Relaxed structures: Ca2CuO3

The amount of Pt in Ca2CuO3 was varied, by putting it in place of one Cu atom in cells of 54 and 30 atoms. In each cell the atoms and the lattice relaxed.

Pt substituting for Cu in Ca2CuO3 (Immm), 11.1% Pt, relaxed in r2SCAN:
{"group": "Immm", "cell": {"a": 9.759, "b": 11.411, "c": 12.114}, "sites": [["Ca", "4i", 0, 0, 0.353], ["Ca", "8l", 0, 0.3346, 0.3515], ["Ca", "8m", 0.1674, 0.5, 0.1503], ["Ca", "16o", 0.1676, 0.1675, 0.1493], ["Cu", "4e", 0.1695, 0.5, 0.5], ["Cu", "4g", 0, 0.3379, 0], ["Cu", "8n", 0.1671, 0.167, 0.5], ["O", "2d", 0, 0.5, 0], ["O", "4f", 0.1674, 0, 0.5], ["O", "4g", 0, 0.1735, 0], ["O", "4i", 0, 0, 0.1677], ["O", "8l", 0, 0.3369, 0.1604], ["O", "8m", 0.1672, 0.5, 0.3402], ["O", "8n", 0.1664, 0.3334, 0.5], ["O", "16o", 0.1671, 0.1675, 0.3402], ["Pt", "2a", 0, 0, 0]]}

Pt substituting for Cu in Ca2CuO3 (Immm), 11.1% Pt, relaxed in PBEsol:
{"group": "Immm", "cell": {"a": 9.712, "b": 11.382, "c": 12.021}, "sites": [["Ca", "4i", 0, 0, 0.353], ["Ca", "8l", 0, 0.3347, 0.3516], ["Ca", "8m", 0.1673, 0.5, 0.1501], ["Ca", "16o", 0.1676, 0.1675, 0.1493], ["Cu", "4e", 0.1702, 0.5, 0.5], ["Cu", "4g", 0, 0.3375, 0], ["Cu", "8n", 0.1672, 0.1669, 0.5], ["O", "2d", 0, 0.5, 0], ["O", "4f", 0.1674, 0, 0.5], ["O", "4g", 0, 0.1731, 0], ["O", "4i", 0, 0, 0.168], ["O", "8l", 0, 0.3369, 0.1608], ["O", "8m", 0.1672, 0.5, 0.3399], ["O", "8n", 0.1665, 0.3334, 0.5], ["O", "16o", 0.1671, 0.1675, 0.34], ["Pt", "2a", 0, 0, 0]]}

Pt substituting for Cu in Ca2CuO3 (Immm), 11.1% Pt, relaxed in HSE06:
{"group": "Immm", "cell": {"a": 9.787, "b": 11.444, "c": 12.116}, "sites": [["Ca", "4i", 0, 0, 0.3524], ["Ca", "8l", 0, 0.3345, 0.3511], ["Ca", "8m", 0.1677, 0.5, 0.1507], ["Ca", "16o", 0.1678, 0.1674, 0.1493], ["Cu", "4e", 0.1694, 0.5, 0.5], ["Cu", "4g", 0, 0.3378, 0], ["Cu", "8n", 0.1668, 0.167, 0.5], ["O", "2d", 0, 0.5, 0], ["O", "4f", 0.1672, 0, 0.5], ["O", "4g", 0, 0.1723, 0], ["O", "4i", 0, 0, 0.1668], ["O", "8l", 0, 0.3377, 0.1598], ["O", "8m", 0.1671, 0.5, 0.3404], ["O", "8n", 0.1661, 0.3336, 0.5], ["O", "16o", 0.167, 0.1676, 0.3402], ["Pt", "2a", 0, 0, 0]]}

Pt substituting for Cu in Ca2CuO3 (Immm), 20% Pt, relaxed in r2SCAN:
{"group": "C2/m", "cell": {"a": 10.491, "b": 12.131, "c": 7.549, "beta": 128.31}, "sites": [["Ca", "4g", 0, 0.3521, 0], ["Ca", "8j", 0.1007, 0.1487, 0.4019], ["Ca", "8j", 0.1992, 0.35, 0.7997], ["Cu", "4i", 0.0929, 0.5, 0.3914], ["Cu", "4i", 0.198, 0, 0.8003], ["O", "2c", 0, 0, 0.5], ["O", "4g", 0, 0.1673, 0], ["O", "4i", 0.1035, 0.5, 0.9045], ["O", "4i", 0.2086, 0, 0.3121], ["O", "8j", 0.0953, 0.3394, 0.3942], ["O", "8j", 0.2002, 0.1592, 0.7994], ["Pt", "2a", 0, 0, 0]]}

Pt substituting for Cu in Ca2CuO3 (Immm), 20% Pt, relaxed in PBEsol:
{"group": "C2/m", "cell": {"a": 10.444, "b": 12.038, "c": 7.517, "beta": 128.22}, "sites": [["Ca", "4g", 0, 0.3522, 0], ["Ca", "8j", 0.1007, 0.1488, 0.4021], ["Ca", "8j", 0.1991, 0.35, 0.7998], ["Cu", "4i", 0.0932, 0.5, 0.3921], ["Cu", "4i", 0.1976, 0, 0.8004], ["O", "2c", 0, 0, 0.5], ["O", "4g", 0, 0.1676, 0], ["O", "4i", 0.1035, 0.5, 0.9043], ["O", "4i", 0.2082, 0, 0.3115], ["O", "8j", 0.0953, 0.3392, 0.3944], ["O", "8j", 0.2001, 0.1596, 0.7993], ["Pt", "2a", 0, 0, 0]]}

Pt substituting for Cu in Ca2CuO3 (Immm), 20% Pt, relaxed in HSE06:
{"group": "C2/m", "cell": {"a": 10.526, "b": 12.13, "c": 7.572, "beta": 128.34}, "sites": [["Ca", "4g", 0, 0.3511, 0], ["Ca", "8j", 0.1006, 0.1487, 0.4016], ["Ca", "8j", 0.1988, 0.3497, 0.799], ["Cu", "4i", 0.0928, 0.5, 0.3911], ["Cu", "4i", 0.1983, 0, 0.8007], ["O", "2c", 0, 0, 0.5], ["O", "4g", 0, 0.1664, 0], ["O", "4i", 0.1042, 0.5, 0.9061], ["O", "4i", 0.2071, 0, 0.3095], ["O", "8j", 0.0942, 0.3391, 0.3929], ["O", "8j", 0.2011, 0.1586, 0.8003], ["Pt", "2a", 0, 0, 0]]}
